Relaxed structures: Hg3Zn2Se5

In Hg3Zn2Se5, every Se atom was replaced by S or Te. Each began in the structure of Hg3Zn2Se5, and the atoms and the lattice relaxed within its symmetry.

Hg3Zn2Se5 (R3m), relaxed in PBEsol (our DFT code):
{"group": "R3m", "cell": {"a": 4.182, "c": 51.793}, "sites": [["Hg", "3a", 0, 0, 0.1992], ["Hg", "3a", 0, 0, 0.6031], ["Hg", "3a", 0, 0, 0.7952], ["Se", "3a", 0, 0, 0.1487], ["Se", "3a", 0, 0, 0.3501], ["Se", "3a", 0, 0, 0.5526], ["Se", "3a", 0, 0, 0.7443], ["Se", "3a", 0, 0, 0.9562], ["Zn", "3a", 0, 0, 0.0032], ["Zn", "3a", 0, 0, 0.3973]]}

Hg3Zn2Se5 (R3m), relaxed in LDA (CP2K):
{"group": "R3m", "cell": {"a": 4.147, "c": 51.428}, "sites": [["Hg", "3a", 0, 0, 0.1992], ["Hg", "3a", 0, 0, 0.6031], ["Hg", "3a", 0, 0, 0.7951], ["Se", "3a", 0, 0, 0.1486], ["Se", "3a", 0, 0, 0.3501], ["Se", "3a", 0, 0, 0.5526], ["Se", "3a", 0, 0, 0.7442], ["Se", "3a", 0, 0, 0.9563], ["Zn", "3a", 0, 0, 0.0033], ["Zn", "3a", 0, 0, 0.3973]]}

Hg3Zn2Te5 (R3m), relaxed in LDA (CP2K):
{"group": "R3m", "cell": {"a": 4.449, "c": 54.724}, "sites": [["Hg", "3a", 0, 0, 0.1995], ["Hg", "3a", 0, 0, 0.6027], ["Hg", "3a", 0, 0, 0.7961], ["Te", "3a", 0, 0, 0.1487], ["Te", "3a", 0, 0, 0.35], ["Te", "3a", 0, 0, 0.552], ["Te", "3a", 0, 0, 0.7452], ["Te", "3a", 0, 0, 0.9551], ["Zn", "3a", 0, 0, 0.0027], ["Zn", "3a", 0, 0, 0.3979]]}

Hg3Zn2S5 (R3m), held on the lattice of Hg3Zn2Se5, relaxed in PBEsol (our DFT code):
{"group": "R3m", "cell": {"a": 4.182, "c": 51.793}, "sites": [["Hg", "3a", 0, 0, 0.2044], ["Hg", "3a", 0, 0, 0.3966], ["Hg", "3a", 0, 0, 0.8004], ["S", "3a", 0, 0, 0.0439], ["S", "3a", 0, 0, 0.2554], ["S", "3a", 0, 0, 0.4474], ["S", "3a", 0, 0, 0.6498], ["S", "3a", 0, 0, 0.8513], ["Zn", "3a", 0, 0, 0.6033], ["Zn", "3a", 0, 0, 0.9976]]}
